CoCuNi4Al8 (P2/m)

This crystal was modelled from CoNi2Al4 (R-3m) by replacing 50% of the Co by Rh in an ordered pattern, then replacing Rh by Cu.

The geometry is from r2SCAN (VASP, 500 eV cutoff) under symmetry constraints. Values from the machine-learned potential MACE-MPA-0 follow a separate relaxation.

Computing times, on virtual CPUs of a shared Intel Xeon server
Method | k-points | One run
r2SCAN (VASP) | 8×5×5 | not given
r2SCAN (GPAW) | 8×5×5 | 8.8 min on 8 CPUs
MACE-MPA-0 | n/a | under 1 s on 1 CPU
One run is the wall time to compute the 14-atom cell from scratch, at fixed geometry with those k-points, plus any analysis of its bands, orbitals and charges, which differs between methods.

The properties listed below are for a state with no moment on Co or Ni. The density of states is a broadened average over interpolated bands, and can be 20% or more from the value at the Fermi level itself.

data_CoCuNi4Al8
_symmetry_space_group_name_H-M 'P2/m'
_symmetry_Int_Tables_number 10
_cell_length_a 6.871
_cell_length_b 4.034
_cell_length_c 6.984
_cell_angle_alpha 90
_cell_angle_beta 109.65
_cell_angle_gamma 90
loop_
_atom_site_label
_atom_site_fract_x
_atom_site_fract_y
_atom_site_fract_z
Al1 0.389 0 0.1304
Al2 0.6151 0.5 0.3727
Al3 0.1384 0 0.3841
Al4 0.8556 0.5 0.1229
Cu1 0 0 0
Co1 0 0.5 0.5
Ni1 0.2391 0 0.7452
Ni2 0.239 0.5 0.248

At 0 K, MACE-MPA-0 finds no imaginary vibration in a supercell of 56 atoms.

Property | r2SCAN | MACE-MPA-0
Formation energy (eV/atom) | −0.562 | −0.543
Volume per atom (Å³) | 13.02 | 13.32
Bulk modulus (GPa) | n/a | 141
Density of states within 0.4 eV of E_F (states/eV per atom) | 0.31 | n/a

It has no band gap in r2SCAN, and the states at the Fermi level are mainly Ni d and Co d.